Crystal record: ZrMn2Ti3Nb3Au3 (Cmm2)

This crystal was modelled from HfTiNbAu (P4mm) by replacing Hf by Mn, then replacing 33.3% of the Mn by Zr in an ordered pattern.

Method
The geometry is from r2SCAN (our DFT code, 500 eV cutoff) under symmetry constraints. Values from PBEsol (our DFT code) follow a separate relaxation.

Computing times, on virtual CPUs of a shared Intel Xeon server
Method | k-points | One run
r2SCAN (our DFT code) | 7×5×7 | 4.4 min on 6 CPUs
PBEsol (our DFT code) | 7×5×7 | 2.3 min on 4 CPUs
r2SCAN (our DFT code, second run) | 7×5×7 | 3.2 min on 4 CPUs
PBEsol+DMFT (w2dynamics) | 8×6×8 | not given
One run is the wall time to compute the 12-atom cell from scratch, at fixed geometry with those k-points, plus any analysis of its bands, orbitals and charges, which differs between methods. DMFT's k-points and times are for primitive cells, which can have fewer atoms, and one run covers its bands and all the iterations of its loop.

r2SCAN tends to overstate a metal's moments. The formation energy's elemental references include antiferromagnetic fcc Mn. Bulk ZrMn2Ti3Nb3Au3 was computed with parallel spins. At its relaxed geometry under PBEsol, the lower of two antiparallel starts ends within 15 meV per magnetic atom, so the true order is left open. That test may not hold for r2SCAN, which finds much larger moments.

Structure
The crystal is orthorhombic (Cmm2). Its primitive cell in extended XYZ format, in Å:
12
Lattice="-3.2957 -3.2957 0 0 0 -6.3015 6.6291 -3.3334 0" pbc="T T T"
Ti 0 0 -3.283
Ti 3.332 -3.332 -3.154
Ti 0.002 -3.297 -3.154
Nb -1.648 -1.648 -4.725
Nb 1.637 -4.932 -4.76
Nb 1.697 -1.697 -4.76
Zr 0 0 -0.079
Mn 3.312 -3.312 -6.242
Mn 0.021 -3.317 -6.242
Au -1.648 -1.648 -1.667
Au 1.607 -4.903 -1.611
Au 1.726 -1.726 -1.611

Properties
Method | Formation energy (eV/atom) | Spin moment per atom (μB) | Volume per atom (Å³)
r2SCAN | −0.226 | 0.40 | 17.24
PBEsol | −0.170 | 0.32 | 16.35

It has no band gap in r2SCAN. OFR2 in the program VASP has no result, as it failed a test of convergence. r2SCAN-L in the program VASP has no result, as it failed a test of convergence. Dynamical mean-field theory (PBEsol+DMFT in w2dynamics; U = 6 eV and J = 0.76 eV on Mn d; U = 3 eV and J = 0.48 eV on Nb d; U = 3.7 eV and J = 0.57 eV on Ti d) describes the paramagnet at 600 K. Such results depend on U and J. The paramagnet is a bad metal, in which d electrons of Mn scatter too strongly to form quasiparticles, so it has no mass enhancement. It has unscreened d moments of up to 3.1 μB.

Stability
At 0 K, r2SCAN finds no imaginary vibration at the zone centre. Its r2SCAN energy of mixing from MnTiNbAu and ZrTiNbAu in the P4mm structure is +35 meV/atom.